Relaxed structures: Cd5Zn2Te7

One point defect at a time was put into Cd5Zn2Te7: Cd vacancy (site 1 of 5); Te-on-Cd antisite (site 1 of 5); Te interstitial. The perfect cell has 42 atoms. Its lattice was held, and the atoms relaxed.

Cd5Zn2Te7 (R3m), relaxed in r2SCAN:
{"group": "R3m", "cell": {"a": 4.541, "c": 78.341}, "sites": [["Cd", "3a", 0, 0, 0.4304], ["Cd", "3a", 0, 0, 0.5724], ["Cd", "3a", 0, 0, 0.7145], ["Cd", "3a", 0, 0, 0.8566], ["Cd", "3a", 0, 0, 0.9987], ["Te", "3a", 0, 0, 0.0347], ["Te", "3a", 0, 0, 0.1769], ["Te", "3a", 0, 0, 0.319], ["Te", "3a", 0, 0, 0.4665], ["Te", "3a", 0, 0, 0.6086], ["Te", "3a", 0, 0, 0.7506], ["Te", "3a", 0, 0, 0.8926], ["Zn", "3a", 0, 0, 0.1431], ["Zn", "3a", 0, 0, 0.2852]]}

A neutral Cd vacancy (site 1 of 5) in Cd5Zn2Te7 (R3m), 42-atom cell, relaxed in r2SCAN:
41
Lattice="0 7.8651 0 6.8114 -3.9326 0 -2.2705 -1.3109 -26.1138" pbc="T T T"
Cd 2.273 -1.309 -25.886
Cd 0.003 2.623 -25.886
Te -0.191 -0.111 -25.105
Te 4.544 0.226 -25.106
Te 2.468 3.822 -25.106
Zn 0.002 0.001 -22.493
Zn 4.542 0 -22.494
Zn 2.271 3.934 -22.494
Te 4.542 -2.612 -21.641
Te 2.265 1.308 -21.641
Te 0.009 5.24 -21.641
Cd 4.542 -2.612 -18.812
Cd 2.265 1.307 -18.812
Cd 0.009 5.24 -18.812
Te 4.542 2.623 -17.76
Te 2.272 -1.31 -17.739
Te 0.001 2.622 -17.739
Cd 2.269 -1.311 -14.905
Cd -0.001 2.621 -14.905
Cd 4.541 2.622 -14.923
Te -0.004 -0.002 -13.862
Te 4.54 0.003 -13.865
Te 2.273 3.93 -13.865
Zn -0.004 -0.002 -11.197
Zn 4.539 0.001 -11.2
Zn 2.27 3.93 -11.2
Te 4.537 -2.621 -10.404
Te 2.269 1.31 -10.404
Te -0.001 5.24 -10.404
Cd 4.54 -2.623 -7.544
Cd 2.267 1.309 -7.544
Cd -0.002 5.243 -7.544
Te 2.266 -1.31 -6.504
Te -0.002 2.617 -6.504
Te 4.542 2.622 -6.505
Cd 2.18 -1.259 -3.632
Cd 0 2.518 -3.632
Cd 4.63 2.673 -3.633
Te 4.541 0 -2.676
Te 2.27 3.933 -2.676
Te -0.001 -0.001 -2.435

A neutral Cd vacancy (site 1 of 5) in Cd5Zn2Te7 (R3m), 42-atom cell, relaxed in PBEsol:
41
Lattice="0 7.79 0 6.7464 -3.895 0 -2.2488 -1.2983 -25.8409" pbc="T T T"
Cd 2.251 -1.295 -25.607
Cd 0.003 2.597 -25.607
Te -0.231 -0.133 -24.887
Te 4.5 0.269 -24.888
Te 2.483 3.763 -24.888
Zn -0.002 -0.001 -22.287
Zn 4.498 0.004 -22.288
Zn 2.253 3.894 -22.288
Te 4.499 -2.584 -21.443
Te 2.24 1.293 -21.443
Te 0.012 5.188 -21.443
Cd 4.499 -2.586 -18.637
Cd 2.242 1.294 -18.637
Cd 0.009 5.189 -18.637
Te 2.249 -1.298 -17.568
Te 0.001 2.597 -17.568
Te 4.499 2.597 -17.593
Cd 2.248 -1.298 -14.758
Cd 0 2.596 -14.758
Cd 4.498 2.597 -14.779
Te -0.004 -0.002 -13.718
Te 4.497 0.004 -13.723
Te 2.252 3.893 -13.723
Zn -0.003 -0.002 -11.066
Zn 4.496 0.001 -11.072
Zn 2.249 3.893 -11.072
Te 4.494 -2.595 -10.279
Te 2.248 1.298 -10.279
Te -0.001 5.189 -10.279
Cd 4.494 -2.596 -7.443
Cd 2.248 1.298 -7.443
Cd -0.001 5.19 -7.443
Te 2.241 -1.296 -6.408
Te -0.002 2.588 -6.408
Te 4.502 2.599 -6.41
Cd 2.146 -1.239 -3.563
Cd 0 2.478 -3.563
Cd 4.599 2.655 -3.564
Te 4.498 0 -2.64
Te 2.249 3.895 -2.64
Te -0.001 -0.001 -2.321

A neutral Te-on-Cd antisite (site 1 of 5) in Cd5Zn2Te7 (R3m), 42-atom cell, relaxed in r2SCAN:
42
Lattice="0 7.8651 0 6.8114 -3.9326 0 -2.2705 -1.3109 -26.1138" pbc="T T T"
Cd 2.113 -1.197 -25.928
Cd 0.02 2.428 -25.928
Te 4.511 -0.164 -24.867
Te -0.182 -0.105 -24.874
Te 2.114 3.988 -24.867
Zn 0.208 0.12 -22.34
Zn 4.684 0.106 -22.206
Zn 2.434 4.004 -22.206
Te 4.691 -2.536 -21.51
Te 2.427 1.401 -21.47
Te 0.149 5.331 -21.51
Cd 4.622 -2.57 -18.69
Cd 0.085 5.288 -18.69
Cd 2.357 1.361 -18.648
Te 2.351 -1.27 -17.666
Te 0.076 2.671 -17.666
Te 4.632 2.674 -17.67
Cd 2.305 -1.296 -14.853
Cd 0.03 2.644 -14.853
Cd 4.573 2.64 -14.858
Te 0.03 0.018 -13.865
Te 4.571 0.02 -13.852
Te 2.303 3.948 -13.852
Zn 0.007 0.004 -11.23
Zn 4.552 0.007 -11.213
Zn 2.282 3.939 -11.213
Te 4.553 -2.616 -10.46
Te 2.267 1.309 -10.469
Te 0.011 5.252 -10.46
Cd 2.195 1.267 -7.653
Cd 4.524 -2.635 -7.638
Cd -0.02 5.236 -7.638
Te 4.471 2.582 -6.693
Te 2.259 -1.343 -6.605
Te -0.034 2.628 -6.605
Cd 4.398 2.539 -3.889
Cd 2.348 -1.38 -3.778
Cd -0.021 2.724 -3.778
Te -0.057 -0.033 -3.185
Te 4.515 0.003 -2.666
Te 2.26 3.909 -2.666
Te 6.015 3.473 -0.322

A neutral Te-on-Cd antisite (site 1 of 5) in Cd5Zn2Te7 (R3m), 42-atom cell, relaxed in PBEsol:
42
Lattice="0 7.79 0 6.7464 -3.895 0 -2.2488 -1.2983 -25.8409" pbc="T T T"
Cd 2.084 -1.148 -25.649
Cd 0.048 2.379 -25.649
Te 4.485 -0.181 -24.612
Te -0.24 -0.139 -24.626
Te 2.085 3.974 -24.612
Zn 0.209 0.121 -22.112
Zn 4.65 0.112 -21.978
Zn 2.422 3.971 -21.978
Te 4.658 -2.506 -21.292
Te 2.407 1.39 -21.256
Te 0.159 5.287 -21.292
Cd 4.576 -2.546 -18.499
Cd 2.331 1.346 -18.462
Cd 0.083 5.236 -18.499
Te 2.326 -1.258 -17.486
Te 0.074 2.644 -17.486
Te 4.585 2.647 -17.493
Cd 2.282 -1.284 -14.7
Cd 0.029 2.618 -14.7
Cd 4.528 2.614 -14.71
Te 0.028 0.016 -13.722
Te 4.526 0.02 -13.709
Te 2.28 3.91 -13.709
Zn 0.002 0.001 -11.106
Zn 4.506 0.006 -11.087
Zn 2.258 3.899 -11.087
Te 2.242 1.294 -10.357
Te 4.507 -2.592 -10.347
Te 0.009 5.199 -10.347
Cd 4.476 -2.605 -7.552
Cd 2.166 1.251 -7.569
Cd -0.018 5.179 -7.552
Te 4.427 2.556 -6.634
Te 2.233 -1.331 -6.521
Te -0.036 2.599 -6.521
Cd 4.357 2.515 -3.863
Cd 2.337 -1.363 -3.721
Cd -0.012 2.705 -3.721
Te -0.055 -0.032 -3.155
Te 4.481 0.018 -2.629
Te 2.256 3.872 -2.629
Te 5.947 3.433 -0.329

A neutral Te interstitial in Cd5Zn2Te7 (R3m), 42-atom cell, relaxed in r2SCAN:
43
Lattice="0 7.8651 0 6.8114 -3.9326 0 -2.2705 -1.3109 -26.1138" pbc="T T T"
Cd 2.266 -1.323 -26.036
Cd -0.041 2.598 -25.973
Cd 4.528 2.624 -26.036
Te -0.004 -0.027 -25.005
Te 4.515 0.01 -25.005
Te 2.254 3.923 -25.03
Zn 0.043 0.015 -22.379
Zn 4.576 0.029 -22.379
Zn 2.314 3.958 -22.403
Te 4.593 -2.592 -21.635
Te 2.312 1.349 -21.626
Te 0.054 5.26 -21.626
Cd 4.714 -2.522 -18.828
Cd 2.394 1.429 -18.819
Cd 0.164 5.291 -18.819
Te 2.431 -1.204 -17.853
Te 4.713 2.707 -17.853
Te 0.145 2.706 -17.726
Cd 2.587 -1.073 -15.071
Cd 4.906 2.777 -15.071
Cd 0.211 2.744 -14.892
Te 2.585 4.114 -14.195
Te 0.314 0.117 -13.931
Te 4.8 0.213 -13.931
Zn 3.063 4.39 -11.72
Zn 0.292 0.091 -11.299
Zn 4.766 0.207 -11.299
Te 5.055 -2.325 -10.576
Te 2.49 0.699 -10.088
Te -0.42 5.739 -10.088
Te 1.516 3.497 -9.916
Cd 3.786 4.807 -8.074
Cd 1.882 1.052 -7.231
Cd -0.419 5.036 -7.231
Te -0.549 2.305 -6.634
Te 1.977 -1.612 -6.429
Te 4.134 2.518 -6.429
Cd -0.186 2.514 -3.868
Cd 2.161 -1.452 -3.625
Cd 4.364 2.598 -3.625
Te -0.119 -0.066 -2.721
Te 4.424 -0.07 -2.721
Te 2.043 3.801 -2.655

A neutral Te interstitial in Cd5Zn2Te7 (R3m), 42-atom cell, relaxed in PBEsol:
43
Lattice="0 7.79 0 6.7464 -3.895 0 -2.2488 -1.2983 -25.8409" pbc="T T T"
Cd 2.249 -1.31 -25.773
Cd 4.488 2.602 -25.773
Cd -0.042 2.572 -25.702
Te 2.234 3.887 -24.779
Te 0 -0.029 -24.75
Te 4.472 0.015 -24.75
Zn 2.3 3.925 -22.169
Zn 0.051 0.019 -22.142
Zn 4.539 0.035 -22.142
Te 4.556 -2.563 -21.417
Te 2.296 1.341 -21.404
Te 0.06 5.213 -21.404
Cd 4.673 -2.496 -18.636
Cd 2.377 1.42 -18.625
Cd 0.169 5.244 -18.625
Te 2.413 -1.189 -17.671
Te 4.674 2.684 -17.671
Te 0.148 2.682 -17.546
Cd 2.557 -1.068 -14.915
Cd 4.851 2.748 -14.915
Cd 0.202 2.713 -14.744
Te 2.551 4.07 -14.055
Te 0.306 0.113 -13.789
Te 4.748 0.209 -13.789
Zn 3.032 4.347 -11.589
Zn 0.308 0.095 -11.181
Zn 4.734 0.219 -11.181
Te 5.024 -2.293 -10.452
Te 2.48 0.68 -9.946
Te -0.42 5.702 -9.946
Te 1.492 3.458 -9.778
Cd 3.696 4.731 -8.026
Cd 1.852 1.043 -7.126
Cd -0.419 4.978 -7.126
Te 6.166 -1.634 -6.591
Te 1.961 -1.604 -6.356
Te 4.089 2.5 -6.356
Cd -0.185 2.49 -3.854
Cd 2.148 -1.442 -3.58
Cd 4.323 2.581 -3.58
Te -0.111 -0.059 -2.703
Te 4.391 -0.067 -2.703
Te 2.013 3.759 -2.63
